Relaxed structures: Ga2BiBr

In Ga2BiBr, every Bi atom was replaced by P, As or Sb. Each began in the structure of Ga2BiBr, and the atoms and the lattice relaxed within its symmetry.

Ga2PBr (P-6m2), unstable to distortion according to a learned potential, relaxed in rev-vdW-DF2 (VASP):
{"group": "P-6m2", "cell": {"a": 3.871, "c": 18.28}, "sites": [["Br", "2g", 0, 0, 0.3027], ["Ga", "2h", "1/3", "2/3", 0.394], ["Ga", "2i", "2/3", "1/3", 0.1019], ["P", "2h", "1/3", "2/3", 0.1277]]}
